Relaxed structures: Ru3PtNi2

In Ru3PtNi2, every Pt atom was replaced by Al, Ag or Ir. Each began in the structure of Ru3PtNi2, and the atoms and the lattice relaxed within its symmetry.

Ru3PtNi2 (P3m1), spin-polarized, relaxed in AM05 (VASP):
{"group": "P3m1", "cell": {"a": 2.663, "c": 12.474}, "sites": [["Ni", "1a", 0, 0, 0.2523], ["Ni", "1c", "2/3", "1/3", 0.404], ["Pt", "1a", 0, 0, 0.5738], ["Ru", "1a", 0, 0, 0.9231], ["Ru", "1c", "2/3", "1/3", 0.0903], ["Ru", "1c", "2/3", "1/3", 0.7565]]}

Ru3PtNi2 (P3m1), spin-polarized, relaxed in BEEF-vdW (VASP):
{"group": "P3m1", "cell": {"a": 2.713, "c": 12.729}, "sites": [["Ni", "1a", 0, 0, 0.2517], ["Ni", "1c", "2/3", "1/3", 0.4039], ["Pt", "1a", 0, 0, 0.5746], ["Ru", "1a", 0, 0, 0.923], ["Ru", "1c", "2/3", "1/3", 0.0893], ["Ru", "1c", "2/3", "1/3", 0.7575]]}

Ru3PtNi2 (P3m1), spin-polarized, relaxed in r2SCAN (our DFT code):
{"group": "P3m1", "cell": {"a": 2.687, "c": 12.545}, "sites": [["Ni", "1a", 0, 0, 0.252], ["Ni", "1c", "2/3", "1/3", 0.4043], ["Pt", "1a", 0, 0, 0.5727], ["Ru", "1a", 0, 0, 0.9232], ["Ru", "1c", "2/3", "1/3", 0.0905], ["Ru", "1c", "2/3", "1/3", 0.7573]]}

Ru3PtNi2 (P3m1), spin-polarized, relaxed in vdW-DF (SIESTA):
{"group": "P3m1", "cell": {"a": 2.743, "c": 12.823}, "sites": [["Ni", "1a", 0, 0, 0.2525], ["Ni", "1c", "2/3", "1/3", 0.4031], ["Pt", "1a", 0, 0, 0.5735], ["Ru", "1a", 0, 0, 0.9233], ["Ru", "1c", "2/3", "1/3", 0.0902], ["Ru", "1c", "2/3", "1/3", 0.7575]]}

Ru3AlNi2 (P3m1), relaxed in AM05 (VASP):
{"group": "P3m1", "cell": {"a": 2.678, "c": 12.069}, "sites": [["Al", "1a", 0, 0, 0.571], ["Ni", "1a", 0, 0, 0.2567], ["Ni", "1c", "2/3", "1/3", 0.4163], ["Ru", "1a", 0, 0, 0.9199], ["Ru", "1c", "2/3", "1/3", 0.091], ["Ru", "1c", "2/3", "1/3", 0.7451]]}

Ru3AlNi2 (P3m1), relaxed in BEEF-vdW (VASP):
{"group": "P3m1", "cell": {"a": 2.724, "c": 12.251}, "sites": [["Al", "1a", 0, 0, 0.5718], ["Ni", "1a", 0, 0, 0.2567], ["Ni", "1c", "2/3", "1/3", 0.4181], ["Ru", "1a", 0, 0, 0.9192], ["Ru", "1c", "2/3", "1/3", 0.0903], ["Ru", "1c", "2/3", "1/3", 0.7438]]}

Ru3AlNi2 (P3m1), relaxed in HSE06 (our DFT code):
{"group": "P3m1", "cell": {"a": 2.688, "c": 12.003}, "sites": [["Al", "1a", 0, 0, 0.5711], ["Ni", "1a", 0, 0, 0.2555], ["Ni", "1c", "2/3", "1/3", 0.419], ["Ru", "1a", 0, 0, 0.9199], ["Ru", "1c", "2/3", "1/3", 0.0905], ["Ru", "1c", "2/3", "1/3", 0.7441]]}

Ru3AgNi2 (P3m1), spin-polarized, relaxed in AM05 (VASP):
{"group": "P3m1", "cell": {"a": 2.666, "c": 12.658}, "sites": [["Ag", "1a", 0, 0, 0.5721], ["Ni", "1a", 0, 0, 0.2499], ["Ni", "1c", "2/3", "1/3", 0.3983], ["Ru", "1a", 0, 0, 0.9258], ["Ru", "1c", "2/3", "1/3", 0.0906], ["Ru", "1c", "2/3", "1/3", 0.7632]]}

Ru3AgNi2 (P3m1), spin-polarized, relaxed in BEEF-vdW (VASP):
{"group": "P3m1", "cell": {"a": 2.719, "c": 12.962}, "sites": [["Ag", "1a", 0, 0, 0.5729], ["Ni", "1a", 0, 0, 0.2486], ["Ni", "1c", "2/3", "1/3", 0.3969], ["Ru", "1a", 0, 0, 0.9265], ["Ru", "1c", "2/3", "1/3", 0.0897], ["Ru", "1c", "2/3", "1/3", 0.7655]]}

Ru3AgNi2 (P3m1), spin-polarized, relaxed in HSE06 (our DFT code) (doubtful):
{"group": "P3m1", "cell": {"a": 2.687, "c": 12.976}, "sites": [["Ag", "1a", 0, 0, 0.5778], ["Ni", "1a", 0, 0, 0.2456], ["Ni", "1c", "2/3", "1/3", 0.4001], ["Ru", "1a", 0, 0, 0.925], ["Ru", "1c", "2/3", "1/3", 0.0835], ["Ru", "1c", "2/3", "1/3", 0.768]]}

Ru3IrNi2 (P3m1), relaxed in AM05 (VASP):
{"group": "P3m1", "cell": {"a": 2.661, "c": 12.314}, "sites": [["Ir", "1a", 0, 0, 0.5744], ["Ni", "1a", 0, 0, 0.254], ["Ni", "1c", "2/3", "1/3", 0.4088], ["Ru", "1a", 0, 0, 0.9217], ["Ru", "1c", "2/3", "1/3", 0.0916], ["Ru", "1c", "2/3", "1/3", 0.7495]]}

Ru3IrNi2 (P3m1), relaxed in BEEF-vdW (VASP):
{"group": "P3m1", "cell": {"a": 2.707, "c": 12.542}, "sites": [["Ir", "1a", 0, 0, 0.5752], ["Ni", "1a", 0, 0, 0.2537], ["Ni", "1c", "2/3", "1/3", 0.4093], ["Ru", "1a", 0, 0, 0.9214], ["Ru", "1c", "2/3", "1/3", 0.0908], ["Ru", "1c", "2/3", "1/3", 0.7497]]}

Ru3IrNi2 (P3m1), relaxed in r2SCAN (our DFT code):
{"group": "P3m1", "cell": {"a": 2.68, "c": 12.339}, "sites": [["Ir", "1a", 0, 0, 0.5734], ["Ni", "1a", 0, 0, 0.2545], ["Ni", "1c", "2/3", "1/3", 0.4085], ["Ru", "1a", 0, 0, 0.9219], ["Ru", "1c", "2/3", "1/3", 0.0926], ["Ru", "1c", "2/3", "1/3", 0.7491]]}

Ru3IrNi2 (P3m1), relaxed in HSE06 (our DFT code):
{"group": "P3m1", "cell": {"a": 2.673, "c": 12.232}, "sites": [["Ir", "1a", 0, 0, 0.5738], ["Ni", "1a", 0, 0, 0.2528], ["Ni", "1c", "2/3", "1/3", 0.4103], ["Ru", "1a", 0, 0, 0.9218], ["Ru", "1c", "2/3", "1/3", 0.0921], ["Ru", "1c", "2/3", "1/3", 0.7493]]}

Ru3IrNi2 (P3m1), relaxed in vdW-DF (SIESTA):
{"group": "P3m1", "cell": {"a": 2.736, "c": 12.634}, "sites": [["Ir", "1a", 0, 0, 0.5745], ["Ni", "1a", 0, 0, 0.2541], ["Ni", "1c", "2/3", "1/3", 0.4092], ["Ru", "1a", 0, 0, 0.9215], ["Ru", "1c", "2/3", "1/3", 0.0915], ["Ru", "1c", "2/3", "1/3", 0.7493]]}
